Crystal record: Y3Se2S (Immm)

This crystal was modelled from YS (Fm-3m) by replacing 66.7% of the S by Se in an ordered pattern.

How was it computed?
PBEsol: plane-wave DFT (VASP), gave the structure

Computing times, on virtual CPUs of a shared server
Method | k-points | One run
PBEsol (VASP) | 10×10×10 | 4.1 min on 1 CPU
One run is the wall time to compute the 6-atom cell from scratch, at fixed geometry with those k-points, plus any analysis of its bands, orbitals and charges, which differs between methods.

The formation energy's elemental references include the S8 molecule. The plasma energy is the unscreened one, from the bands' slopes on the Fermi surface, which was sampled on a fine grid of its own, and not on the k-mesh. It is not the plasmon's energy, which is shifted by transitions between bands. Among metals that have been measured, Drude fits to optical data mostly come within 10% of such values for simple and noble metals. They are up to about 40% lower for transition metals and their compounds, and lower still for strongly correlated ones. The mean over directions is a root mean square. The product ρλ of resistivity and mean free path follows from the Fermi surface alone, which was sampled on a fine grid of its own, and not on the k-mesh. It assumes one mean free path λ for all electrons, and gives neither ρ nor λ by itself. The smaller it is, the less resistivity a thin film's or wire's surfaces add. As a guide to real films it is rough: among metals that have been measured, fits to resistivity against thickness match it for some, and are larger for most, at times tenfold. The mean over directions is a harmonic one.

Where are the atoms?
The crystal is orthorhombic (Immm). Its primitive cell in extended XYZ format, in Å:
6
Lattice="2.7914 0 -2.7914 0 5.6005 0 5.6492 -2.8003 2.8578" pbc="T T T"
Se 5.604 2.8 2.813
Se 5.672 0 0.089
S 2.814 2.8 0.022
Y 5.501 2.8 -0.082
Y 2.917 2.8 -2.666
Y 2.814 0 0.022

What does the calculation predict?
Property | PBEsol
Formation energy (eV/atom) | −1.948
Volume per atom (Å³) | 22.17
Drude plasma energy (mean over directions), in eV | 5.29
Resistivity times mean free path, ρλ (mean over directions), in 10⁻¹⁶ Ω m² | 13.6

It has no band gap in PBEsol, and the states at the Fermi level are mainly Y d.